Zn3Ga2Se6 (R3)

The starting structure is a calculated one, made by putting other elements into a structure from the Materials Project or the Crystallography Open Database and relaxing it with the learned potential PET-OMat.

We optimised the atoms and lattice with plane-wave r2SCAN in VASP, keeping the symmetry. We then ran the hybrid HSE06 (VASP) on the result. For comparison we relaxed it with PBEsol (VASP).

Computing times, on virtual CPUs of a shared AMD EPYC server
Method | k-points | One run
r2SCAN (VASP) | 5×5×5 | not given
PBEsol (VASP) | 5×5×5 | not given
GLLB-SC (GPAW) | 5×5×5 | 3.6 min on 2 CPUs
HSEsol (VASP) | 3×3×3 | not given
HSE06 (VASP) | 3×3×3 | not given
One run is the wall time to compute the 11-atom cell from scratch, at fixed geometry with those k-points, plus any analysis of its bands, orbitals and charges, which differs between methods.

{"space_group": "R3 (No. 146, hexagonal axes)", "abc_angstrom": [6.866, 6.866, 19.351], "angles": [90, 90, 120], "sites": [["Zn", "9b", 0.0061, 0.315, 0], ["Ga", "3a", 0, 0, 0.1648], ["Ga", "3a", 0, 0, 0.5009], ["Se", "3a", 0, 0, 0.291], ["Se", "3a", 0, 0, 0.6273], ["Se", "3a", 0, 0, 0.9474], ["Se", "9b", 0.3382, 0.0037, 0.1272]]}

Zn has 4 Se at 2.37 to 2.51 Å; Ga has 4 Se at 2.42 to 2.45 Å.

At 0 K, the machine-learned potential PET-MAD-S 1.6 finds no imaginary vibration at the zone centre.

Property | r2SCAN | HSE06 | PBEsol
Band gap (eV) | 1.70 | 2.24 | 1.17
Formation energy (eV/atom) | −0.775 | n/a | −0.612
Volume per atom (Å³) | 23.94 | n/a | 23.38
Harmonic-mean electron mass (m_e) | 0.175 | n/a | 0.129
Harmonic-mean hole mass (m_e) | n/a | n/a | 0.70

In r2SCAN the valence edge is mainly Se p; the conduction edge is mainly Ga s, Se s and Se p.